MgY3N (R-3c)

The starting structure is a calculated one from the Alexandria database (agm003107423).

Our DFT code relaxed the cell in r2SCAN, with our DFT code's soft PAW datasets, plane waves to 500 eV, Gaussian smearing of 0.1 eV. That geometry also served for BEEF-vdW (VASP). A copy was also relaxed with PBEsol (our DFT code).

Computing times, on virtual CPUs of a shared AMD EPYC server
Method | k-points | One run
r2SCAN (our DFT code) | 6×6×6 | 47 s on 1 CPU
r2SCAN (VASP) | 6×6×6 | not given
PBEsol (our DFT code) | 6×6×6 | 33 s on 1 CPU
BEEF-vdW (VASP) | 6×6×6 | not given
r2SCAN+D3(BJ) (our DFT code) | 6×6×6 | 45 s on 1 CPU
HSE06 (our DFT code) | 6×6×6 | 44 s on 8 CPUs
One run is the wall time to compute the 10-atom cell from scratch, at fixed geometry with those k-points, plus any analysis of its bands, orbitals and charges, which differs between methods.

BEEF-vdW is a GGA with nonlocal correlation for dispersion forces, fitted with surface chemistry in mind. The density of states is a broadened average over interpolated bands, and can be 20% or more from the value at the Fermi level itself.

{"space_group": "R-3c (No. 167, hexagonal axes)", "abc_angstrom": [6.891, 6.891, 16.915], "angles": [90, 90, 120], "sites": [["N", "6b", 0, 0, 0], ["Mg", "6a", 0, 0, 0.25], ["Y", "18e", 0, 0.4806, 0.25]]}

Method | Formation energy (eV/atom) | Volume per atom (Å³) | Density of states at E_F (states/eV per atom) | Highest phonon at Γ (cm⁻¹)
r2SCAN | −0.851 | 23.19 | 0.77 | n/a
PBEsol | −0.787 | 22.39 | 0.96 | 371
BEEF-vdW | n/a | n/a | 0.90 | n/a

It has no band gap in r2SCAN, and the states at the Fermi level are mainly Y d.

At 0 K, PBEsol finds a vibration that is very soft or unstable. The machine-learned potential SevenNet-l3i5 relaxes the crystal into a higher symmetry, or very nearly so.